Computed properties of Cs4RbKSb2 (P-6m2)

The starting structure is a calculated one from the Open Quantum Materials Database.

Method
We optimised the atoms and lattice with plane-wave HSE06 in VASP, keeping the symmetry. We then ran TPSS (VASP) on the result. For comparison we relaxed it with r2SCAN (VASP) and the machine-learned potential PET-MAD-S 1.6.

Computing times, on virtual CPUs of a shared Intel Xeon server
Method | k-points | One run
HSE06 (VASP) | 4×4×2 | 13 min on 16 CPUs
r2SCAN (VASP) | 7×7×3 | 3.7 min on 2 CPUs
TPSS (VASP) | 7×7×3 | 47 min on 1 CPU
SCAN0 (VASP) | 4×4×2 | 5.6 min on 8 CPUs
PET-MAD-S 1.6 | n/a | under 1 s on 1 CPU
One run is the wall time to compute the 8-atom cell from scratch, at fixed geometry with those k-points, plus any analysis of its bands, orbitals and charges, which differs between methods. Semilocal runs correct the energies, forces and stresses of HSE06 (VASP) for a coarse k-mesh, and a single run's time leaves them out.

Spin-orbit coupling is left out of the properties listed below, though the crystal holds Sb.

Properties
Property | HSE06 | r2SCAN | PET-MAD-S 1.6 | TPSS
Band gap (eV) | 0.65 | 0.48 | n/a | 0.33
Formation energy (eV/atom) | −0.437 | −0.544 | −0.553 | n/a
Volume per atom (Å³) | 52.68 | 52.36 | 52.65 | n/a
Bulk modulus (GPa) | n/a | n/a | 10 | n/a
Harmonic-mean electron mass (m_e) | n/a | 0.197 | n/a | 0.171
Harmonic-mean hole mass (m_e) | n/a | 1.42 | n/a | 1.31

In HSE06 the gap is indirect; the valence edge is mainly Sb p. SCAN0 typically makes a semiconductor's gap 0.7 eV too wide. The hybrid SCAN0 in the program VASP disagrees on the band gap, giving 1.31 eV. Local-orbital LDA in the program SIESTA disagrees on the volume per atom, giving 45.11 Å³.

Stability
At 0 K, PET-MAD-S 1.6 finds a vibration that is very soft or unstable.

Structure
The crystal is hexagonal (P-6m2). Its primitive cell in POSCAR format:
Cs4RbKSb2
1.0
6.3692 0 0
-3.1846 5.5159 0
0 0 11.9967
K Rb Sb Cs
1 1 2 4
Direct
0.6667 0.3333 0.5
0.6667 0.3333 0
0 0 0
0.3333 0.6667 0.5
0 0 0.3342
0 0 0.6658
0.3333 0.6667 0.1659
0.3333 0.6667 0.8341